Relaxed structures: ScAlN2

In ScAlN2, every Sc atom was replaced by Y or In. Each began in the structure of ScAlN2, and the atoms and the lattice relaxed within its symmetry.

YAlN2 (R-3m), relaxed in PBE (VASP):
{"group": "R-3m", "cell": {"a": 3.222, "c": 15.451}, "sites": [["Al", "3b", 0, 0, 0.5], ["N", "6c", 0, 0, 0.2393], ["Y", "3a", 0, 0, 0]]}

InAlN2 (R-3m), held on the lattice of ScAlN2, relaxed in PBE (VASP):
{"group": "R-3m", "cell": {"a": 3.057, "c": 14.824}, "sites": [["Al", "3b", 0, 0, 0.5], ["In", "3a", 0, 0, 0], ["N", "6c", 0, 0, 0.2384]]}
